Relaxed structures: Ta2V3Co

In Ta2V3Co, every Co atom was replaced by Mn, Fe or Cu. Each began in the structure of Ta2V3Co, and the atoms and the lattice relaxed within its symmetry.

Ta2V3Co (R-3m), relaxed in BEEF-vdW (VASP):
{"group": "R-3m", "cell": {"a": 4.955, "c": 12.317}, "sites": [["Co", "3a", 0, 0, 0], ["Ta", "6c", 0, 0, 0.3728], ["V", "9d", 0, 0.5, 0.5]]}

Ta2V3Co (R-3m), relaxed in LDA (Quantum ESPRESSO):
{"group": "R-3m", "cell": {"a": 4.83, "c": 12.139}, "sites": [["Co", "3a", 0, 0, 0], ["Ta", "6c", 0, 0, 0.3724], ["V", "9d", 0, 0.5, 0.5]]}

Ta2V3Mn (R-3m), relaxed in BEEF-vdW (VASP):
{"group": "R-3m", "cell": {"a": 5.034, "c": 12.012}, "sites": [["Mn", "3a", 0, 0, 0], ["Ta", "6c", 0, 0, 0.3745], ["V", "9d", 0, 0.5, 0.5]]}

Ta2V3Fe (R-3m), relaxed in PBEsol (our DFT code):
{"group": "R-3m", "cell": {"a": 4.942, "c": 11.959}, "sites": [["Fe", "3a", 0, 0, 0], ["Ta", "6c", 0, 0, 0.3735], ["V", "9d", 0, 0.5, 0.5]]}

Ta2V3Fe (R-3m), relaxed in BEEF-vdW (VASP):
{"group": "R-3m", "cell": {"a": 5.009, "c": 12.064}, "sites": [["Fe", "3a", 0, 0, 0], ["Ta", "6c", 0, 0, 0.3737], ["V", "9d", 0, 0.5, 0.5]]}

Ta2V3Fe (R-3m), relaxed in r2SCAN+rVV10 (our DFT code):
{"group": "R-3m", "cell": {"a": 4.976, "c": 11.923}, "sites": [["Fe", "3a", 0, 0, 0], ["Ta", "6c", 0, 0, 0.3738], ["V", "9d", 0, 0.5, 0.5]]}

Ta2V3Fe (R-3m), relaxed in HSE06 (our DFT code):
{"group": "R-3m", "cell": {"a": 5.016, "c": 11.725}, "sites": [["Fe", "3a", 0, 0, 0], ["Ta", "6c", 0, 0, 0.3746], ["V", "9d", 0, 0.5, 0.5]]}

Ta2V3Fe (R-3m), relaxed in LDA (SIESTA):
{"group": "R-3m", "cell": {"a": 4.899, "c": 11.893}, "sites": [["Fe", "3a", 0, 0, 0], ["Ta", "6c", 0, 0, 0.3734], ["V", "9d", 0, 0.5, 0.5]]}

Ta2V3Cu (R-3m), relaxed in BEEF-vdW (VASP):
{"group": "R-3m", "cell": {"a": 4.937, "c": 12.67}, "sites": [["Cu", "3a", 0, 0, 0], ["Ta", "6c", 0, 0, 0.3718], ["V", "9d", 0, 0.5, 0.5]]}

Ta2V3Cu (R-3m), relaxed in LDA (Quantum ESPRESSO):
{"group": "R-3m", "cell": {"a": 4.8, "c": 12.492}, "sites": [["Cu", "3a", 0, 0, 0], ["Ta", "6c", 0, 0, 0.3723], ["V", "9d", 0, 0.5, 0.5]]}

Ta2V3Cu (R-3m), relaxed in r2SCAN+rVV10 (our DFT code):
{"group": "R-3m", "cell": {"a": 4.889, "c": 12.546}, "sites": [["Cu", "3a", 0, 0, 0], ["Ta", "6c", 0, 0, 0.3715], ["V", "9d", 0, 0.5, 0.5]]}
